Trigonal PdCu5Sn6 from first principles

PdCu5Sn6 was modelled from AuCu5Sn6 (P-3m1; itself made from SnCu by substitution) by replacing Au by Pd.

How was it computed?
VASP relaxed the cell in r2SCAN, with PBE PAW potentials (Cu, Pd, Sn_d), a 500 eV cutoff, Gaussian smearing of 0.1 eV. A copy was also relaxed with PBEsol (GPAW), the machine-learned potential PET-OMAD-S and AM05 (VASP).

Computing times, on virtual CPUs of a shared Intel Xeon server
Method | k-points | One run
r2SCAN (VASP) | 10×10×2 | not given
r2SCAN (GPAW) | 10×10×2 | 16 min on 8 CPUs
PBEsol (GPAW) | 10×10×2 | 1.9 min on 6 CPUs
AM05 (VASP) | 10×10×2 | not given
rSCAN (VASP) | 10×10×2 | not given
PET-OMAD-S | n/a | under 1 s on 1 CPU
One run is the wall time to compute the 12-atom cell from scratch, at fixed geometry with those k-points, plus any analysis of its bands, orbitals and charges, which differs between methods.

The density of states is a broadened average over interpolated bands, and can be 20% or more from the value at the Fermi level itself. The k-mesh alone can make changes of about 3% in the density of states, so its trend here is hardly resolved.

Where are the atoms?
Trigonal, P-3m1 (No. 164), with a = 4.121 Å, c = 15.368 Å
Cu 2c (0, 0, 0.3362), 2c (0, 0, 0.1730), 1b (0, 0, 1/2)
Sn 2d (2/3, 1/3, 0.2539), 2d (1/3, 2/3, 0.0883), 2d (1/3, 2/3, 0.4176)
Pd 1a (0, 0, 0)

What does the calculation predict?
Method | Formation energy (eV/atom) | Volume per atom (Å³) | Bulk modulus (GPa) | Density of states within 0.4 eV of E_F (states/eV per atom)
r2SCAN | −0.078 | 18.84 | n/a | 0.32
PBEsol | −0.158 | 18.48 | n/a | 0.33
PET-OMAD-S | −0.146 | 18.49 | 88 | n/a
AM05 | −0.145 | 18.45 | n/a | 0.33

It has no band gap in r2SCAN.

What is known of its stability?
At 0 K, PET-OMAD-S finds no imaginary vibration in a supercell of 48 atoms.